Pb3GeS4 (Amm2)

Pb3GeS4 was modelled from Pb3SnS4 (Amm2; itself made from PbS by substitution) by replacing Sn by Ge.

Structure relaxed by r2SCAN in our DFT code. Also run on that structure: the hybrid r2SCAN0+SOC (our DFT code). Relaxed separately: PBEsol (our DFT code).

Computing times, on virtual CPUs of a shared AMD EPYC server
Method | k-points | One run
r2SCAN (our DFT code) | 3×6×6 | 54 s on 1 CPU
PBEsol (our DFT code) | 3×6×6 | 30 s on 1 CPU
TPSS (VASP) | 3×6×6 | not given
HSE06 (our DFT code) | 2×4×4 | 68 s on 1 CPU
r2SCAN0+SOC (our DFT code) | 2×4×4 | 4.6 min on 4 CPUs
G0W0@PBE (VASP) | 2×4×4 | not given
One run is the wall time to compute the 8-atom cell from scratch, at fixed geometry with those k-points, plus any analysis of its bands, orbitals and charges, which differs between methods.

A machine-learned potential finds that this structure, once disturbed, distorts and gains at least 36 meV per atom. The formation energy's elemental references include the S8 molecule. r2SCAN0 is a global hybrid on r2SCAN. r2SCAN0 typically makes a semiconductor's gap 0.7 eV too wide.

data_Pb3GeS4
_symmetry_space_group_name_H-M 'Amm2'
_symmetry_Int_Tables_number 38
_cell_length_a 8.358
_cell_length_b 4.088
_cell_length_c 11.729
_cell_angle_alpha 90
_cell_angle_beta 90
_cell_angle_gamma 90
loop_
_atom_site_label
_atom_site_fract_x
_atom_site_fract_y
_atom_site_fract_z
S1 0.2656 0 0.357
S2 0.5 0 0.6611
S3 0 0 0.6438
Ge1 0.5 0 0.8595
Pb1 0.2538 0 0.1255
Pb2 0 0 0.8707

Ge has 5 S at 2.33 to 2.83 Å; Pb has 5 S at 2.66 to 3.02 Å.

Property | Method and value
Band gap (eV) | r2SCAN gives 1.22, PBEsol gives 0.84, r2SCAN0+SOC gives 1.96
Formation energy (eV/atom) | r2SCAN gives −0.542, PBEsol gives −0.459
Volume per atom (Å³) | r2SCAN gives 25.05, PBEsol gives 23.55
Harmonic-mean electron mass (m_e) | r2SCAN gives 0.256, PBEsol gives 0.227
Mean electronic permittivity | r2SCAN gives 12.67
Highest TO phonon at Γ (cm⁻¹) | r2SCAN gives 311, PBEsol gives 297

In r2SCAN the gap is indirect; the valence edge is mainly S p; the conduction edge is mainly Pb p.

The polar vibrations of monochalcogenides of Ge, Sn or Pb are sensitive to the pseudopotential, the basis and, with a narrow gap or none, the k-mesh. Under one functional, two programs can differ on them by tens of cm⁻¹, and even on whether the cell is stable, so a difference between methods needn't come from the functional. At 0 K, r2SCAN finds it unstable, with imaginary vibration at the zone centre (down to 123i cm⁻¹).